Computed properties of ScGaBi2S6 (Pm)

ScGaBi2S6 was modelled from ScBiS3 (P21/m) by replacing 50% of the Sc by Ga in an ordered pattern.

Structure relaxed by HSE06 in our DFT code. Relaxed separately: r2SCAN (our DFT code) and r2SCAN+rVV10+SOC (our DFT code).

Computing times, on virtual CPUs of a shared AMD EPYC server
Method | k-points | One run
HSE06 (our DFT code) | 4×6×2 | 1.7 min on 2 CPUs
r2SCAN (our DFT code) | 5×7×3 | 74 s on 1 CPU
r2SCAN+rVV10+SOC (our DFT code) | 5×7×3 | 1.8 min on 2 CPUs
PBE0 (our DFT code) | 3×4×2 | 1.7 min on 1 CPU
One run is the wall time to compute the 10-atom cell from scratch, at fixed geometry with those k-points, plus any analysis of its bands, orbitals and charges, which differs between methods. Semilocal runs correct the energies, forces and stresses of HSE06 (our DFT code) and PBE0 (our DFT code) for a coarse k-mesh, and a single run's time leaves them out.

The formation energy's elemental references include the S8 molecule.

The crystal is monoclinic (Pm). Its primitive cell in POSCAR format:
ScGaBi2S6
1.0
6.245 0 -0.1679
0 3.785 0
-3.163 0 10.7494
S Ga Sc Bi
6 1 1 2
Direct
0.4971 0.75 0.3644
0.4894 0.25 0.6312
0.7157 0.75 0.938
0.2697 0.25 0.0622
0.9825 0.75 0.6233
0.0467 0.25 0.3778
0.2629 0.75 0.5139
0.7452 0.25 0.4853
0.1108 0.75 0.1704
0.88 0.25 0.8336

At 0 K, HSE06 finds no imaginary vibration at the zone centre. Its HSE06 energy of mixing from ScBiS3 and GaBiS3 in the P21/m structure is +23 meV/atom.

Property | Method and value
Band gap (eV) | HSE06 gives 1.76, r2SCAN gives 1.22, r2SCAN+rVV10+SOC gives 1.07
Formation energy (eV/atom) | HSE06 gives −0.837, r2SCAN gives −0.896, r2SCAN+rVV10+SOC gives −0.891
Volume per atom (Å³) | HSE06 gives 25.21, r2SCAN gives 25.08, r2SCAN+rVV10+SOC gives 24.61
Harmonic-mean electron mass (m_e) | r2SCAN gives 0.457

In HSE06 the gap is indirect. PBE0 typically makes a semiconductor's gap 0.5 eV too wide. The hybrid PBE0 in our DFT code disagrees on the band gap, giving 2.44 eV. VdW-DF3-opt1 in the program Quantum ESPRESSO has no result, as its relaxation didn't settle in 14 steps. The machine-learned potential PET-OMat-S+D3(BJ) has no result, as it relaxes the crystal to another structure.